Crystal record: Ga4InAl2N7 (R3m)

Ga4InAl2N7 was built from Sc4InAl2N7 (R3m; itself made from ScN by substitution) by replacing Sc by Ga.

Method
r2SCAN: meta-GGA DFT (our DFT code), gave the structure
HSE06: hybrid DFT (our DFT code), at the r2SCAN geometry

Computing times, on virtual CPUs of a shared AMD EPYC server
Method | k-points | One run
r2SCAN (our DFT code) | 8×8×8 | 2.8 min on 1 CPU
r2SCAN+rVV10 (our DFT code) | 8×8×8 | 83 s on 4 CPUs
LMBJ (VASP) | 8×8×8 | not given
HSE06 (our DFT code) | 5×5×5 | 70 s on 2 CPUs
PBEsol0 (our DFT code) | 5×5×5 | 75 s on 2 CPUs
One run is the wall time to compute the 14-atom cell from scratch, at fixed geometry with those k-points, plus any analysis of its bands, orbitals and charges, which differs between methods.

For the thermal conductivity, force constants were fitted to randomly displaced supercells, with k-meshes of their own, for the phonons' Boltzmann equation with three-phonon, four-phonon and isotope scattering. The crystal is perfect, ordered and at its 0 K volume, and conduction and scattering by electrons are left out. With r2SCAN or PBEsol, half of about 90 measured crystals came within a fifth and nine in ten within a factor of 2, not counting the softest and most anharmonic, for which no value is given. Heat that tunnels between modes is added, by Wigner's formula. A random alloy can conduct several times less than an ordered one, and tens of times less if its masses differ widely. A learned potential lacks long-range dipole forces, and is typically 10 to 25% from DFT.

Structure
data_Ga4InAl2N7
_symmetry_space_group_name_H-M 'R3m'
_symmetry_Int_Tables_number 160
_cell_length_a 2.991
_cell_length_b 2.991
_cell_length_c 51.548
_cell_angle_alpha 90
_cell_angle_beta 90
_cell_angle_gamma 120
loop_
_atom_site_label
_atom_site_fract_x
_atom_site_fract_y
_atom_site_fract_z
N1 0 0 0.3618
N2 0 0 0.0753
N3 0 0 0.7861
N4 0 0 0.5007
N5 0 0 0.2115
N6 0 0 0.9257
N7 0 0 0.6389
Al1 0 0 0.4307
Al2 0 0 0.8561
Ga1 0 0 0.718
Ga2 0 0 0.1434
Ga3 0 0 0.5688
Ga4 0 0 0.2827
In1 0 0 0.0003

Properties
Property | Method and value
Band gap (eV) | r2SCAN gives 1.87, HSE06 gives 2.59
Formation energy (eV/atom) | r2SCAN gives −0.443
Volume per atom (Å³) | r2SCAN gives 9.51
Mean lattice thermal conductivity at 300 K (W/(m K)) | r2SCAN gives 7.60

In r2SCAN the gap is indirect; the valence edge is mainly N p; the conduction edge is mainly Ga s and In s. Local-orbital LDA in the program CP2K disagrees on the band gap, giving 0.98 eV. LDA in the program VASP disagrees on the band gap, giving 1.13 eV.

Stability
At 0 K, r2SCAN finds no imaginary vibration at the zone centre.